Relaxed structures: Ga2AlNAs2

In Ga2AlNAs2, one Al atom in 4 (next to 4 As) was replaced by Mg, Zn or Cd. All runs used one cell of 24 atoms, in which the atoms and the lattice relaxed.

Ga2AlNAs2 (Pm), relaxed in PBE:
{"group": "Pm", "cell": {"a": 6.552, "b": 3.747, "c": 9.188, "beta": 90.74}, "sites": [["Al", "1a", 0.6096, 0, 0.2935], ["Al", "1b", 0.8286, 0.5, 0.647], ["As", "1a", 0.6401, 0, 0.5602], ["As", "1a", 0.9993, 0, 0.2533], ["As", "1b", 0.1848, 0.5, 0.6015], ["As", "1b", 0.8287, 0.5, 0.911], ["Ga", "1a", 0.0439, 0, 0.9916], ["Ga", "1a", 0.3443, 0, 0.7223], ["Ga", "1b", 0.213, 0.5, 0.3318], ["Ga", "1b", 0.4717, 0.5, 0.0138], ["N", "1a", 0.3423, 0, 0.9403], ["N", "1b", 0.4937, 0.5, 0.2339]]}

Mg substituting for Al (next to 4 As) in Ga2AlNAs2 (Pm), 1 in 4, relaxed in PBE:
24
Lattice="0 -7.4372 0 6.5537 -3.7186 -0.0157 -0.0221 3.7186 9.3101" pbc="T T T"
Ga 6.268 -7.427 0.028
Ga 6.268 -3.729 0.028
N 4.31 -7.426 0.548
N 4.31 -3.73 0.548
As 1.119 -5.578 0.702
As 1.124 -1.859 0.861
Ga 4.272 -7.421 2.546
Ga 4.272 -3.735 2.546
Mg 1.105 -5.578 3.191
Al 1.145 -1.859 3.302
As 5.337 -5.578 3.729
As 5.244 -1.859 3.701
As 2.399 -3.704 4.167
As 2.399 -0.014 4.167
Ga 5.15 -5.578 6.244
Ga 5.112 -1.859 6.173
Al 2.555 -3.709 6.608
Al 2.555 -0.01 6.608
As -0.017 -3.749 6.937
As -0.017 0.031 6.937
N 3.312 -1.859 7.143
N 3.308 -5.578 7.161
Ga 3.438 -5.578 9.189
Ga 3.436 -1.859 9.156

Zn substituting for Al (next to 4 As) in Ga2AlNAs2 (Pm), 1 in 4, relaxed in PBE:
24
Lattice="0 -7.4169 0 6.5227 -3.7084 -0.0231 -0.0326 3.7084 9.2578" pbc="T T T"
Ga 6.235 -7.428 0.037
Ga 6.235 -3.698 0.037
N 4.281 -7.418 0.538
N 4.281 -3.708 0.538
As 1.107 -5.563 0.835
As 1.114 -1.854 0.827
Ga 4.255 -7.427 2.534
Ga 4.255 -3.698 2.534
Zn 1.117 -5.563 3.227
Al 1.122 -1.854 3.253
As 5.295 -5.563 3.686
As 5.316 -1.854 3.677
As 2.346 -3.725 4.09
As 2.346 0.017 4.09
Ga 5.117 -5.563 6.181
Ga 5.095 -1.854 6.15
Al 2.534 -3.701 6.541
Al 2.534 -0.008 6.541
As -0.012 -3.721 6.91
As -0.012 0.013 6.91
N 3.281 -5.563 7.093
N 3.276 -1.854 7.094
Ga 3.41 -5.563 9.118
Ga 3.386 -1.854 9.115

Cd substituting for Al (next to 4 As) in Ga2AlNAs2 (Pm), 1 in 4, relaxed in PBE:
24
Lattice="0 -7.4617 0 6.5721 -3.7308 -0.0198 -0.0277 3.7308 9.3195" pbc="T T T"
Ga 6.278 -7.444 0.013
Ga 6.278 -3.748 0.013
N 4.321 -7.45 0.545
N 4.321 -3.743 0.545
As 1.1 -5.596 0.685
As 1.122 -1.865 0.846
Ga 4.312 -7.443 2.539
Ga 4.312 -3.749 2.539
Cd 1.133 -5.596 3.23
Al 1.117 -1.865 3.285
As 5.34 -5.596 3.736
As 5.243 -1.865 3.715
As 2.446 -3.654 4.167
As 2.446 -0.077 4.167
Ga 5.111 -1.865 6.195
Ga 5.154 -5.596 6.255
Al 2.549 -3.72 6.62
Al 2.549 -0.01 6.62
As 6.544 -7.492 6.914
As 6.544 -3.701 6.914
N 3.305 -5.596 7.163
N 3.305 -1.865 7.16
Ga 3.442 -5.596 9.197
Ga 3.433 -1.865 9.173

Cd substituting for Al (next to 4 As) in Ga2AlNAs2 (Pm), 1 in 4, relaxed in r2SCAN:
24
Lattice="0 -7.3895 0 6.4955 -3.6947 -0.0188 -0.0263 3.6947 9.2079" pbc="T T T"
Ga 6.206 -7.373 0.018
Ga 6.206 -3.711 0.018
N 4.271 -7.379 0.547
N 4.271 -3.706 0.547
As 1.092 -5.542 0.657
As 1.112 -1.847 0.825
Ga 4.253 -7.372 2.526
Ga 4.253 -3.712 2.526
Cd 1.123 -5.542 3.173
Al 1.104 -1.847 3.238
As 5.278 -5.542 3.687
As 5.188 -1.847 3.667
As 2.402 -3.62 4.118
As 2.402 -0.074 4.118
Ga 5.064 -1.847 6.115
Ga 5.101 -5.542 6.173
Al 2.515 -3.685 6.542
Al 2.515 -0.01 6.542
As 6.461 -7.418 6.837
As 6.461 -3.667 6.837
N 3.277 -5.542 7.082
N 3.28 -1.847 7.076
Ga 3.409 -5.542 9.089
Ga 3.402 -1.847 9.065
